Relaxed structures: Mo3Al2C

In Mo3Al2C, one Mo atom in 12 was replaced by Na, Cu or Zr. All runs used one cell of 24 atoms, in which the atoms and the lattice relaxed.

Mo3Al2C (P4132), relaxed in r2SCAN+D3(BJ)-ATM:
{"group": "P4_132", "cell": {"a": 6.836}, "sites": [["Al", "8c", 0.0667, 0.0667, 0.0667], ["C", "4a", 0.125, 0.625, 0.875], ["Mo", "12d", 0.0486, 0.875, 0.7014]]}

Mo3Al2C (P4132), relaxed in HSEsol:
{"group": "P4_132", "cell": {"a": 6.782}, "sites": [["Al", "8c", 0.0659, 0.0659, 0.0659], ["C", "4a", 0.125, 0.625, 0.875], ["Mo", "12d", 0.0491, 0.875, 0.7009]]}

Na substituting for Mo in Mo3Al2C (P4132), 1 in 12, relaxed in r2SCAN:
24
Lattice="6.9214 0.0531 -0.0531 0.0527 6.867 -0.0343 -0.0527 -0.0343 6.867" pbc="T T T"
Mo 6.096 4.932 0.252
Al 0.512 0.478 0.392
C 4.365 6.085 0.842
Mo 1.389 3.128 0.899
Al 5.664 2.237 1.128
Mo 3.217 1.018 1.291
Mo 3.846 4.268 1.94
Al 1.245 5.547 2.156
C 2.658 2.634 2.54
Mo 5.461 6.499 2.643
Al 6.451 3.914 2.905
Na 0.852 1.349 3.061
Mo 4.313 2.049 3.708
Al 3.014 6.336 3.861
Mo 2.022 3.759 4.228
C 5.967 0.882 4.293
Al 4.739 4.663 4.633
Mo 0.368 6.054 4.805
Mo 6.604 2.569 5.418
Al 2.175 1.246 5.573
Mo 4.78 0.281 5.927
C 0.852 4.27 5.982
Al 3.886 2.974 6.322
Mo 2.582 5.46 6.557

Na substituting for Mo in Mo3Al2C (P4132), 1 in 12, relaxed in PBEsol:
24
Lattice="6.9002 0.0509 -0.0509 0.0507 6.8281 -0.0314 -0.0507 -0.0314 6.8281" pbc="T T T"
Mo 6.094 4.9 0.256
Al 0.501 0.473 0.391
C 4.351 6.03 0.822
Mo 1.393 3.112 0.896
Al 5.637 2.215 1.14
Mo 3.201 0.995 1.288
Mo 3.833 4.255 1.935
Al 1.25 5.517 2.144
C 2.654 2.612 2.525
Mo 5.449 6.465 2.614
Al 6.44 3.889 2.902
Na 0.85 1.343 3.045
Mo 4.3 2.041 3.693
Al 3.013 6.317 3.835
Mo 2.025 3.742 4.206
C 5.946 0.874 4.263
Al 4.731 4.644 4.615
Mo 0.357 6.022 4.783
Mo 6.575 2.555 5.394
Al 2.16 1.251 5.54
Mo 4.767 0.283 5.906
C 0.85 4.239 5.941
Al 3.869 2.964 6.296
Mo 2.557 5.433 6.52

Na substituting for Mo in Mo3Al2C (P4132), 1 in 12, relaxed in r2SCAN+D3(BJ)-ATM:
24
Lattice="6.9031 0.0516 -0.0516 0.0511 6.8495 -0.0329 -0.0511 -0.0329 6.8495" pbc="T T T"
Mo 6.077 4.916 0.255
Al 0.509 0.476 0.392
C 4.353 6.069 0.843
Mo 1.384 3.118 0.898
Al 5.647 2.227 1.13
Mo 3.206 1.014 1.288
Mo 3.834 4.257 1.938
Al 1.242 5.534 2.151
C 2.648 2.625 2.537
Mo 5.449 6.481 2.637
Al 6.434 3.902 2.9
Na 0.85 1.345 3.053
Mo 4.302 2.044 3.7
Al 3.007 6.323 3.851
Mo 2.016 3.75 4.218
C 5.955 0.881 4.281
Al 4.726 4.652 4.623
Mo 0.368 6.04 4.793
Mo 6.588 2.562 5.406
Al 2.169 1.244 5.558
Mo 4.769 0.282 5.913
C 0.85 4.261 5.969
Al 3.878 2.967 6.308
Mo 2.577 5.448 6.54

Na substituting for Mo in Mo3Al2C (P4132), 1 in 12, relaxed in HSE06:
24
Lattice="6.8808 0.0688 -0.0688 0.0682 6.8403 -0.0328 -0.0682 -0.0328 6.8403" pbc="T T T"
Mo 6.057 4.952 0.245
Al 0.523 0.476 0.369
Mo 1.363 3.111 0.893
C 4.352 6.105 0.864
Al 5.636 2.244 1.097
Mo 3.214 1.066 1.269
Mo 3.822 4.245 1.905
Al 1.231 5.508 2.145
C 2.632 2.643 2.528
Mo 5.421 6.477 2.665
Al 6.408 3.897 2.876
Na 0.843 1.334 3.036
Mo 4.283 2.041 3.673
Al 2.999 6.304 3.843
Mo 1.995 3.75 4.203
C 5.935 0.896 4.276
Al 4.723 4.647 4.608
Mo 0.392 6.032 4.78
Mo 6.572 2.571 5.383
Al 2.159 1.244 5.53
Mo 4.745 0.273 5.878
C 0.843 4.269 5.97
Al 3.844 2.975 6.28
Mo 2.578 5.453 6.552

Na substituting for Mo in Mo3Al2C (P4132), 1 in 12, relaxed in HSEsol:
24
Lattice="6.8482 0.0654 -0.0654 0.0649 6.8032 -0.0303 -0.0649 -0.0303 6.8032" pbc="T T T"
Mo 6.029 4.918 0.248
Al 0.516 0.473 0.37
Mo 1.358 3.094 0.889
C 4.329 6.065 0.858
Al 5.606 2.225 1.1
Mo 3.194 1.051 1.266
Mo 3.804 4.222 1.901
Al 1.229 5.481 2.134
C 2.618 2.624 2.518
Mo 5.399 6.442 2.647
Al 6.381 3.874 2.867
Na 0.84 1.329 3.021
Mo 4.264 2.032 3.658
Al 2.987 6.276 3.822
Mo 1.988 3.731 4.185
C 5.91 0.892 4.251
Al 4.701 4.625 4.586
Mo 0.386 6 4.756
Mo 6.539 2.558 5.358
Al 2.146 1.241 5.501
Mo 4.724 0.274 5.848
C 0.84 4.246 5.938
Al 3.827 2.96 6.251
Mo 2.564 5.425 6.515

Cu substituting for Mo in Mo3Al2C (P4132), 1 in 12, relaxed in r2SCAN:
24
Lattice="6.9524 0.0133 -0.0133 0.0125 6.7802 0.0344 -0.0125 0.0344 6.7802" pbc="T T T"
Mo 6.181 4.835 0.359
Al 0.496 0.505 0.456
C 4.355 5.917 0.841
Mo 1.386 3.081 0.999
Al 5.664 2.176 1.204
Mo 3.174 0.903 1.351
Mo 3.841 4.209 2.007
Al 1.249 5.553 2.222
C 2.606 2.477 2.618
Mo 5.523 6.461 2.608
Al 6.486 3.848 2.945
Cu 0.866 1.32 3.003
Mo 4.342 2.074 3.744
Al 3.033 6.314 3.88
C 6.078 0.948 4.147
Mo 1.969 3.718 4.184
Al 4.782 4.662 4.649
Mo 0.359 6.096 4.798
Mo 6.715 2.515 5.387
Al 2.198 1.275 5.517
Mo 4.843 0.337 5.879
C 0.866 4.264 5.947
Al 3.902 2.98 6.331
Mo 2.515 5.47 6.539

Cu substituting for Mo in Mo3Al2C (P4132), 1 in 12, relaxed in PBEsol:
24
Lattice="6.9184 0.01 -0.01 0.0093 6.7481 0.0383 -0.0093 0.0383 6.7481" pbc="T T T"
Al 0.489 0.496 0.448
Mo 6.134 4.807 0.36
C 4.331 5.896 0.851
Mo 1.376 3.067 0.99
Al 5.629 2.155 1.208
Mo 3.161 0.903 1.344
Mo 3.815 4.18 2
Al 1.245 5.521 2.209
C 2.584 2.46 2.614
Mo 5.492 6.427 2.606
Al 6.456 3.819 2.942
Cu 0.862 1.323 2.998
Mo 4.322 2.064 3.729
Al 3.023 6.291 3.858
C 6.059 0.949 4.125
Mo 1.963 3.706 4.173
Al 4.765 4.643 4.636
Mo 0.358 6.063 4.78
Mo 6.68 2.508 5.371
Al 2.187 1.277 5.484
Mo 4.828 0.335 5.845
C 0.862 4.25 5.925
Al 3.878 2.971 6.308
Mo 2.519 5.443 6.51

Cu substituting for Mo in Mo3Al2C (P4132), 1 in 12, relaxed in r2SCAN+D3(BJ)-ATM:
24
Lattice="6.938 0.0111 -0.0111 0.0104 6.7608 0.0351 -0.0104 0.0351 6.7608" pbc="T T T"
Mo 6.171 4.816 0.363
Al 0.492 0.503 0.456
C 4.344 5.893 0.835
Mo 1.382 3.071 0.997
Al 5.65 2.167 1.205
Mo 3.162 0.893 1.349
Mo 3.832 4.2 2.007
Al 1.247 5.538 2.216
C 2.599 2.464 2.613
Mo 5.516 6.442 2.595
Al 6.473 3.835 2.942
Cu 0.865 1.315 2.993
Mo 4.334 2.069 3.737
Al 3.028 6.298 3.87
C 6.068 0.945 4.131
Mo 1.967 3.707 4.172
Al 4.773 4.65 4.64
Mo 0.357 6.079 4.785
Mo 6.701 2.505 5.375
Al 2.194 1.274 5.502
Mo 4.836 0.339 5.867
C 0.865 4.25 5.929
Al 3.894 2.973 6.318
Mo 2.507 5.456 6.518

Cu substituting for Mo in Mo3Al2C (P4132), 1 in 12, relaxed in HSE06:
24
Lattice="6.9307 0.025 -0.025 0.0239 6.7433 0.0375 -0.0239 0.0375 6.7433" pbc="T T T"
Al 0.499 0.505 0.444
Mo 6.186 4.835 0.358
C 4.35 5.892 0.831
Mo 1.382 3.065 0.993
Al 5.643 2.172 1.181
Mo 3.164 0.915 1.333
Mo 3.836 4.189 1.989
Al 1.246 5.517 2.213
C 2.61 2.486 2.597
Mo 5.511 6.431 2.597
Al 6.462 3.833 2.915
Cu 0.86 1.309 2.979
Mo 4.326 2.071 3.716
Al 3.032 6.279 3.855
C 6.042 0.952 4.131
Mo 1.943 3.692 4.157
Al 4.786 4.648 4.627
Mo 0.363 6.067 4.773
Mo 6.709 2.512 5.337
Al 2.19 1.27 5.478
Mo 4.815 0.344 5.834
C 0.86 4.25 5.92
Al 3.865 2.982 6.293
Mo 2.49 5.457 6.518

Cu substituting for Mo in Mo3Al2C (P4132), 1 in 12, relaxed in HSEsol:
24
Lattice="6.9015 0.0214 -0.0214 0.0204 6.7082 0.0393 -0.0204 0.0393 6.7082" pbc="T T T"
Al 0.497 0.501 0.443
Mo 6.151 4.803 0.361
C 4.329 5.861 0.833
Mo 1.375 3.053 0.995
Al 5.619 2.155 1.182
Mo 3.153 0.909 1.326
Mo 3.819 4.158 1.984
Al 1.239 5.489 2.203
C 2.591 2.46 2.593
Mo 5.484 6.394 2.588
Al 6.435 3.808 2.908
Cu 0.858 1.3 2.962
Mo 4.308 2.063 3.703
Al 3.018 6.249 3.835
C 6.026 0.952 4.1
Mo 1.931 3.676 4.134
Al 4.764 4.625 4.607
Mo 0.361 6.041 4.754
Mo 6.685 2.493 5.316
Al 2.182 1.267 5.449
Mo 4.798 0.343 5.798
C 0.858 4.231 5.893
Al 3.853 2.967 6.265
Mo 2.486 5.428 6.483

Zr substituting for Mo in Mo3Al2C (P4132), 1 in 12, relaxed in r2SCAN:
24
Lattice="6.8792 0.0078 -0.0078 0.0077 6.9119 -0.0343 -0.0077 -0.0343 6.9119" pbc="T T T"
Mo 6.136 4.869 0.273
Al 0.47 0.467 0.454
C 4.305 5.944 0.725
Mo 1.431 3.146 0.89
Al 5.617 2.222 1.243
Mo 3.101 0.754 1.394
Mo 3.748 4.465 2.072
Al 1.253 5.631 2.167
Mo 5.502 6.579 2.447
C 2.735 2.612 2.463
Al 6.376 3.975 2.97
Zr 0.858 1.417 3.152
Mo 4.298 2.029 3.756
Al 2.985 6.428 3.915
C 5.861 0.737 4.339
Mo 2.065 3.784 4.259
Al 4.684 4.714 4.728
Mo 0.293 6.067 4.846
Mo 6.53 2.533 5.511
Al 2.219 1.243 5.701
C 0.858 4.203 5.938
Mo 4.847 0.346 6.192
Al 3.911 3.001 6.441
Mo 2.467 5.458 6.562

Zr substituting for Mo in Mo3Al2C (P4132), 1 in 12, relaxed in PBEsol:
24
Lattice="6.8495 0.0096 -0.0096 0.0096 6.8757 -0.0353 -0.0096 -0.0353 6.8757" pbc="T T T"
Mo 6.099 4.842 0.272
Al 0.464 0.461 0.447
C 4.288 5.923 0.727
Mo 1.421 3.13 0.876
Al 5.585 2.207 1.24
Mo 3.086 0.756 1.387
Mo 3.733 4.431 2.056
Al 1.254 5.597 2.151
Mo 5.481 6.547 2.436
C 2.711 2.6 2.455
Al 6.355 3.95 2.959
Zr 0.854 1.408 3.133
Mo 4.279 2.013 3.729
Al 2.982 6.4 3.887
Mo 2.057 3.76 4.238
C 5.846 0.739 4.316
Al 4.67 4.696 4.706
Mo 0.296 6.027 4.82
Mo 6.5 2.522 5.475
Al 2.202 1.244 5.665
C 0.854 4.188 5.913
Mo 4.824 0.34 6.146
Al 3.887 2.99 6.411
Mo 2.468 5.432 6.523

Zr substituting for Mo in Mo3Al2C (P4132), 1 in 12, relaxed in r2SCAN+D3(BJ)-ATM:
24
Lattice="6.8637 0.0077 -0.0077 0.0077 6.8941 -0.0355 -0.0077 -0.0355 6.8941" pbc="T T T"
Mo 6.118 4.854 0.274
Al 0.468 0.466 0.452
C 4.296 5.931 0.724
Mo 1.425 3.137 0.884
Al 5.602 2.215 1.241
Mo 3.091 0.754 1.388
Mo 3.741 4.45 2.067
Al 1.251 5.616 2.161
Mo 5.493 6.56 2.441
C 2.726 2.605 2.457
Al 6.363 3.963 2.962
Zr 0.856 1.412 3.143
Mo 4.288 2.024 3.746
Al 2.981 6.412 3.903
C 5.85 0.734 4.328
Mo 2.064 3.772 4.251
Al 4.675 4.702 4.715
Mo 0.294 6.047 4.832
Mo 6.512 2.528 5.495
Al 2.212 1.24 5.685
C 0.856 4.193 5.923
Mo 4.835 0.344 6.172
Al 3.901 2.992 6.425
Mo 2.465 5.445 6.542

Zr substituting for Mo in Mo3Al2C (P4132), 1 in 12, relaxed in HSE06:
24
Lattice="6.8313 0.0029 -0.0029 0.0028 6.886 -0.0335 -0.0028 -0.0335 6.886" pbc="T T T"
Mo 6.112 4.852 0.258
Al 0.472 0.468 0.455
C 4.272 5.902 0.709
Mo 1.425 3.141 0.903
Al 5.577 2.214 1.254
Mo 3.088 0.736 1.378
Mo 3.715 4.475 2.084
Al 1.238 5.612 2.164
C 2.739 2.593 2.437
Mo 5.452 6.538 2.429
Al 6.329 3.955 2.97
Zr 0.853 1.412 3.141
Mo 4.269 2.02 3.747
Al 2.963 6.414 3.907
Mo 2.052 3.771 4.222
C 5.799 0.711 4.319
Al 4.651 4.709 4.728
Mo 0.284 6.06 4.837
Mo 6.486 2.496 5.497
Al 2.208 1.244 5.681
C 0.853 4.164 5.893
Mo 4.822 0.358 6.201
Al 3.886 3.002 6.435
Mo 2.428 5.417 6.545

Zr substituting for Mo in Mo3Al2C (P4132), 1 in 12, relaxed in HSEsol:
24
Lattice="6.7984 0.003 -0.003 0.0029 6.8492 -0.0338 -0.0029 -0.0338 6.8492" pbc="T T T"
Mo 6.081 4.825 0.258
Al 0.467 0.465 0.452
C 4.251 5.871 0.705
Mo 1.416 3.123 0.894
Al 5.547 2.202 1.249
Mo 3.072 0.732 1.371
Mo 3.699 4.448 2.072
Al 1.234 5.581 2.151
C 2.724 2.579 2.424
Mo 5.427 6.503 2.415
Al 6.301 3.933 2.956
Zr 0.849 1.404 3.124
Mo 4.248 2.01 3.727
Al 2.952 6.381 3.885
Mo 2.045 3.749 4.2
C 5.773 0.707 4.296
Al 4.631 4.685 4.704
Mo 0.285 6.023 4.809
Mo 6.452 2.483 5.466
Al 2.195 1.239 5.65
C 0.849 4.143 5.863
Mo 4.797 0.355 6.165
Al 3.866 2.987 6.402
Mo 2.419 5.391 6.508
